ScSn2BiO6 (Amm2)

ScSn2BiO6 was modelled from ScPb2NbO6 (Amm2; itself made from PbZrO3 by substitution) by replacing Nb by Bi, then replacing Pb by Sn.

Method
VASP relaxed the cell in r2SCAN, with PBE PAW potentials (O, Sc_sv, Sn_d, Bi_d), a 520 eV cutoff, Gaussian smearing of 0.1 eV. A copy was also relaxed with the machine-learned potential SevenNet-0.

Computing times, on virtual CPUs of a shared Intel Xeon server
Method | k-points | One run
r2SCAN (VASP) | 4×7×7 | not given
r2SCAN (GPAW) | 4×7×7 | 5.3 min on 8 CPUs
LAK (VASP) | 4×7×7 | not given
HSE06 (VASP) | 2×4×4 | not given
SevenNet-0 | n/a | under 1 s on 1 CPU
One run is the wall time to compute the 10-atom cell from scratch, at fixed geometry with those k-points, plus any analysis of its bands, orbitals and charges, which differs between methods.

A machine-learned potential finds that this structure, once disturbed, distorts and gains at least 201 meV per atom. The density of states is a broadened average over interpolated bands, and can be 20% or more from the value at the Fermi level itself.

Structure
The crystal is orthorhombic (Amm2). Its primitive cell in JSON:
{"lattice_angstrom": [[-8.2609, 0.0, 0.0], [0.0, -2.9932, 3.0158], [0.0, 2.9932, 3.0158]], "species": ["O", "O", "O", "O", "O", "O", "Sc", "Bi", "Sn", "Sn"], "fractional": [[0.0, 0.0266, 0.577], [0.0, 0.577, 0.0266], [0.7435, 0.5716, 0.5716], [0.5, 0.0246, 0.593], [0.5, 0.593, 0.0246], [0.2565, 0.5716, 0.5716], [0.5, 0.4929, 0.4929], [0.0, 0.5134, 0.5134], [0.7112, 0.9216, 0.9216], [0.2888, 0.9216, 0.9216]]}

Stability
At 0 K, SevenNet-0 finds it unstable, with imaginary vibration at the zone centre (down to 100i cm⁻¹).

Properties
Property | Method and value
Formation energy (eV/atom) | r2SCAN gives −1.712, SevenNet-0 gives −1.644
Volume per atom (Å³) | r2SCAN gives 14.91, SevenNet-0 gives 15.78
Density of states at E_F (states/eV per atom) | r2SCAN gives 0.41

It has no band gap in r2SCAN, and the states at the Fermi level are mainly O p and Sn s.